Relaxed structures: Ga2AlSb3

The amount of Mg in Ga2AlSb3 was varied, by putting it in place of one Ga atom (site 2 of 3) in cells of 48, 24 and 12 atoms. In each cell the atoms and the lattice relaxed.

Ga2AlSb3 (Pmm2), relaxed in PBEsol+D3(BJ) (Quantum ESPRESSO):
{"group": "Pmm2", "cell": {"a": 4.292, "b": 12.876, "c": 6.04}, "sites": [["Al", "2g", 0, 0.3328, 0.9997], ["Ga", "1a", 0, 0, 0.0006], ["Ga", "1d", 0.5, 0.5, 0.4998], ["Ga", "2h", 0.5, 0.1657, 0.5001], ["Sb", "1b", 0, 0.5, 0.2506], ["Sb", "1c", 0.5, 0, 0.7517], ["Sb", "2g", 0, 0.1657, 0.251], ["Sb", "2h", 0.5, 0.333, 0.7479]]}

Ga2AlSb3 (Pmm2), relaxed in r2SCAN+D3(BJ)+SOC (our DFT code):
{"group": "Pmm2", "cell": {"a": 4.33, "b": 12.99, "c": 6.103}, "sites": [["Al", "2g", 0, 0.3328, 0.9996], ["Ga", "1a", 0, 0, 0.0007], ["Ga", "1d", 0.5, 0.5, 0.4997], ["Ga", "2h", 0.5, 0.1657, 0.5001], ["Sb", "1b", 0, 0.5, 0.2505], ["Sb", "1c", 0.5, 0, 0.7516], ["Sb", "2g", 0, 0.1658, 0.2509], ["Sb", "2h", 0.5, 0.333, 0.7481]]}

Mg substituting for Ga (site 2 of 3) in Ga2AlSb3 (Pmm2), 6.25% Mg, relaxed in r2SCAN (our DFT code):
{"group": "Amm2", "cell": {"a": 13.09, "b": 17.382, "c": 12.325}, "sites": [["Al", "4c", 0.3325, 0, 0.4994], ["Al", "4c", 0.333, 0, 0.9981], ["Al", "8f", 0.3343, 0.2483, 0], ["Ga", "2a", 0, 0, 0.4989], ["Ga", "4d", 0, 0.2495, 0.5017], ["Ga", "4e", 0.5, 0.1243, 0.7489], ["Ga", "4e", 0.5, 0.1247, 0.25], ["Ga", "8f", 0.1652, 0.1274, 0.252], ["Ga", "8f", 0.1683, 0.1244, 0.748], ["Mg", "2a", 0, 0, 0.999], ["Sb", "2b", 0.5, 0, 0.3749], ["Sb", "2b", 0.5, 0, 0.8747], ["Sb", "4c", 0.1655, 0, 0.3741], ["Sb", "4c", 0.1708, 0, 0.8703], ["Sb", "4d", 0, 0.124, 0.6254], ["Sb", "4d", 0, 0.1288, 0.1301], ["Sb", "4e", 0.5, 0.2492, 0.8731], ["Sb", "8f", 0.1664, 0.2481, 0.877], ["Sb", "8f", 0.3326, 0.1242, 0.1271], ["Sb", "8f", 0.3342, 0.126, 0.6235]]}

Mg substituting for Ga (site 2 of 3) in Ga2AlSb3 (Pmm2), 6.25% Mg, relaxed in PBEsol (our DFT code):
{"group": "Amm2", "cell": {"a": 13.049, "b": 17.315, "c": 12.276}, "sites": [["Al", "4c", 0.3323, 0, 0.4994], ["Al", "4c", 0.3329, 0, 0.998], ["Al", "8f", 0.3345, 0.248, 0.9999], ["Ga", "2a", 0, 0, 0.499], ["Ga", "4d", 0, 0.2494, 0.5017], ["Ga", "4e", 0.5, 0.1242, 0.7487], ["Ga", "4e", 0.5, 0.1246, 0.25], ["Ga", "8f", 0.1653, 0.1275, 0.2522], ["Ga", "8f", 0.1683, 0.1245, 0.7477], ["Mg", "2a", 0, 0, 0.9991], ["Sb", "2b", 0.5, 0, 0.3751], ["Sb", "2b", 0.5, 0, 0.8747], ["Sb", "4c", 0.1653, 0, 0.374], ["Sb", "4c", 0.1705, 0, 0.87], ["Sb", "4d", 0, 0.124, 0.6253], ["Sb", "4d", 0, 0.1289, 0.1303], ["Sb", "4e", 0.5, 0.2492, 0.8726], ["Sb", "8f", 0.1664, 0.2479, 0.8772], ["Sb", "8f", 0.3325, 0.124, 0.1275], ["Sb", "8f", 0.3342, 0.1261, 0.6235]]}

Mg substituting for Ga (site 2 of 3) in Ga2AlSb3 (Pmm2), 6.25% Mg, relaxed in HSE06 (our DFT code):
{"group": "Amm2", "cell": {"a": 13.061, "b": 17.439, "c": 12.332}, "sites": [["Al", "4c", 0.3325, 0, 0.4996], ["Al", "4c", 0.333, 0, 0.9985], ["Al", "8f", 0.3342, 0.2484, 0], ["Ga", "2a", 0, 0, 0.4997], ["Ga", "4d", 0, 0.2493, 0.5025], ["Ga", "4e", 0.5, 0.1244, 0.749], ["Ga", "4e", 0.5, 0.1248, 0.2499], ["Ga", "8f", 0.1653, 0.1272, 0.2522], ["Ga", "8f", 0.1682, 0.1245, 0.7486], ["Mg", "2a", 0, 0, 0.9998], ["Sb", "2b", 0.5, 0, 0.3747], ["Sb", "2b", 0.5, 0, 0.8746], ["Sb", "4c", 0.1657, 0, 0.3739], ["Sb", "4c", 0.1711, 0, 0.87], ["Sb", "4d", 0, 0.1239, 0.6251], ["Sb", "4d", 0, 0.1288, 0.1295], ["Sb", "4e", 0.5, 0.2493, 0.8731], ["Sb", "8f", 0.1665, 0.2482, 0.8768], ["Sb", "8f", 0.3326, 0.1243, 0.1265], ["Sb", "8f", 0.3341, 0.1259, 0.623]]}

Mg substituting for Ga (site 2 of 3) in Ga2AlSb3 (Pmm2), 12.5% Mg, relaxed in r2SCAN (our DFT code):
{"group": "Amm2", "cell": {"a": 13.012, "b": 8.725, "c": 12.437}, "sites": [["Al", "4c", 0.3323, 0, 0.5], ["Al", "4c", 0.3355, 0, 0.9992], ["Ga", "2a", 0, 0, 0.5054], ["Ga", "4e", 0.5, 0.2495, 0.2491], ["Ga", "8f", 0.167, 0.2473, 0.7511], ["Mg", "2a", 0, 0, 0.9989], ["Sb", "2b", 0.5, 0, 0.374], ["Sb", "2b", 0.5, 0, 0.8715], ["Sb", "4c", 0.1646, 0, 0.3748], ["Sb", "4c", 0.1737, 0, 0.8717], ["Sb", "4d", 0, 0.2459, 0.6294], ["Sb", "8f", 0.3335, 0.2487, 0.1243]]}

Mg substituting for Ga (site 2 of 3) in Ga2AlSb3 (Pmm2), 12.5% Mg, relaxed in PBEsol (our DFT code):
{"group": "Amm2", "cell": {"a": 13.044, "b": 8.694, "c": 12.315}, "sites": [["Al", "4c", 0.3321, 0, 0.4996], ["Al", "4c", 0.336, 0, 0.9983], ["Ga", "2a", 0, 0, 0.5049], ["Ga", "4e", 0.5, 0.2493, 0.2484], ["Ga", "8f", 0.1671, 0.2473, 0.7508], ["Mg", "2a", 0, 0, 0.9985], ["Sb", "2b", 0.5, 0, 0.3742], ["Sb", "2b", 0.5, 0, 0.8715], ["Sb", "4c", 0.1643, 0, 0.375], ["Sb", "4c", 0.1734, 0, 0.8729], ["Sb", "4d", 0, 0.2453, 0.6301], ["Sb", "8f", 0.3333, 0.2486, 0.1248]]}

Mg substituting for Ga (site 2 of 3) in Ga2AlSb3 (Pmm2), 12.5% Mg, relaxed in HSE06 (our DFT code):
{"group": "Amm2", "cell": {"a": 13.154, "b": 8.721, "c": 12.323}, "sites": [["Al", "4c", 0.3327, 0, 0.4997], ["Al", "4c", 0.3361, 0, 0.9975], ["Ga", "2a", 0, 0, 0.5036], ["Ga", "4e", 0.5, 0.2494, 0.2482], ["Ga", "8f", 0.1676, 0.2472, 0.7504], ["Mg", "2a", 0, 0, 0.9978], ["Sb", "2b", 0.5, 0, 0.3745], ["Sb", "2b", 0.5, 0, 0.8722], ["Sb", "4c", 0.1653, 0, 0.3755], ["Sb", "4c", 0.1735, 0, 0.8737], ["Sb", "4d", 0, 0.245, 0.6313], ["Sb", "8f", 0.3336, 0.2484, 0.1246]]}

Mg substituting for Ga (site 2 of 3) in Ga2AlSb3 (Pmm2), 25% Mg, relaxed in r2SCAN (our DFT code):
12
Lattice="-4.3164 0 0 0 0 -6.2554 0 -13.2523 0" pbc="T T T"
Al 0 -8.787 -6.214
Al 0 -4.465 -6.214
Mg 0 0 -6.225
Sb 0 -10.942 -4.683
Sb 0 -2.31 -4.683
Sb 0 -6.626 -4.65
Ga -2.158 -10.97 -3.145
Ga -2.158 -6.626 -3.083
Ga -2.158 -2.282 -3.145
Sb -2.158 0 -1.795
Sb -2.158 -8.81 -1.54
Sb -2.158 -4.442 -1.54

Mg substituting for Ga (site 2 of 3) in Ga2AlSb3 (Pmm2), 25% Mg, relaxed in PBEsol (our DFT code):
12
Lattice="-4.298 0 0 0 0 -6.2292 0 -13.213 0" pbc="T T T"
Al 0 -8.759 -6.186
Al 0 -4.454 -6.186
Mg 0 0 -6.202
Sb 0 -10.912 -4.663
Sb 0 -2.301 -4.663
Sb 0 -6.606 -4.627
Ga -2.149 -10.934 -3.13
Ga -2.149 -6.606 -3.068
Ga -2.149 -2.279 -3.13
Sb -2.149 0 -1.794
Sb -2.149 -8.784 -1.535
Sb -2.149 -4.429 -1.535

Mg substituting for Ga (site 2 of 3) in Ga2AlSb3 (Pmm2), 25% Mg, relaxed in PBEsol+D3(BJ) (Quantum ESPRESSO):
12
Lattice="-4.2454 0 0 0 0 -6.1598 0 -13.0698 0" pbc="T T T"
Al 0 -8.664 -6.118
Al 0 -4.406 -6.118
Mg 0 0 -6.132
Sb 0 -10.798 -4.615
Sb 0 -6.535 -4.577
Sb 0 -2.272 -4.615
Ga -2.123 -10.816 -3.093
Ga -2.123 -2.254 -3.093
Ga -2.123 -6.535 -3.033
Sb -2.123 0 -1.767
Sb -2.123 -8.689 -1.519
Sb -2.123 -4.381 -1.519

Mg substituting for Ga (site 2 of 3) in Ga2AlSb3 (Pmm2), 25% Mg, relaxed in r2SCAN+D3(BJ)+SOC (our DFT code):
12
Lattice="-4.2898 0 0 0 0 -6.2494 0 -13.1356 0" pbc="T T T"
Al 0 -8.715 -6.212
Al 0 -4.42 -6.212
Mg 0 0 -6.227
Sb 0 -10.85 -4.672
Sb 0 -2.286 -4.672
Sb 0 -6.568 -4.646
Ga -2.145 -10.879 -3.144
Ga -2.145 -6.568 -3.081
Ga -2.145 -2.257 -3.144
Sb -2.145 0 -1.781
Sb -2.145 -8.736 -1.54
Sb -2.145 -4.4 -1.54

Mg substituting for Ga (site 2 of 3) in Ga2AlSb3 (Pmm2), 25% Mg, relaxed in HSE06 (our DFT code):
12
Lattice="-4.2984 0 0 0 0 -6.2712 0 -13.2717 0" pbc="T T T"
Al 0 -8.798 -6.229
Al 0 -4.474 -6.229
Mg 0 0 -6.213
Sb 0 -10.949 -4.697
Sb 0 -6.636 -4.669
Sb 0 -2.323 -4.697
Ga -2.149 -10.975 -3.154
Ga -2.149 -2.296 -3.154
Ga -2.149 -6.636 -3.087
Sb -2.149 0 -1.817
Sb -2.149 -8.821 -1.544
Sb -2.149 -4.451 -1.544
